Crystal record: CaHfAs2 (R-3m)

The starting structure is that of TmSb (Fm-3m), with Tm replaced by equal parts of Ca and Hf and Sb replaced by As in one ordered arrangement.

VASP relaxed the cell in PBEsol, with PBE PAW potentials (Ca_sv, As, Hf_pv), a 450 eV cutoff, Gaussian smearing of 0.1 eV. A copy was also relaxed with the machine-learned potential MACE-MPA-0.

Computing times, on virtual CPUs of a shared server
Method | k-points | One run
PBEsol (VASP) | 11×11×11 | 1.7 min on 1 CPU
SCAN (VASP) | 11×11×11 | 6.2 min on 1 CPU
MACE-MPA-0 | n/a | under 1 s on 1 CPU
One run is the wall time to compute the 4-atom cell from scratch, at fixed geometry with those k-points, plus any analysis of its bands, orbitals and charges, which differs between methods.

The density of states is a broadened average over interpolated bands, and can be 20% or more from the value at the Fermi level itself. The Fermi velocity is from interpolated bands, which at times puts it 10 to 20% too low. The k-mesh alone can make changes of about 3% in the density of states, so its trend here is hardly resolved.

The crystal is trigonal (R-3m). Its primitive cell in POSCAR format:
CaHfAs2
1.0
3.8876 0 0
1.9438 3.3667 0
-1.9438 -1.1222 6.7237
Ca As Hf
1 2 1
Direct
0 0 0
0.2418 0.2418 0.7253
0.7582 0.7582 0.2747
0.5 0.5 0.5

Property | PBEsol | MACE-MPA-0
Formation energy (eV/atom) | −1.161 | −1.144
Volume per atom (Å³) | 22.00 | 22.90
Bulk modulus (GPa) | n/a | 72
Density of states at E_F (states/eV per atom) | 0.16 | n/a
Shear modulus (GPa) | n/a | 50
Debye temperature from elasticity (K) | n/a | 316
Highest phonon at Γ (cm⁻¹) | n/a | 207
Mean Fermi velocity (10⁵ m/s) | 6.4 | n/a

It has no band gap in PBEsol, and the states at the Fermi level are mainly As p and Hf d.

At 0 K, local-orbital rev-vdW-DF2 in the program CP2K finds no imaginary vibration at the zone centre.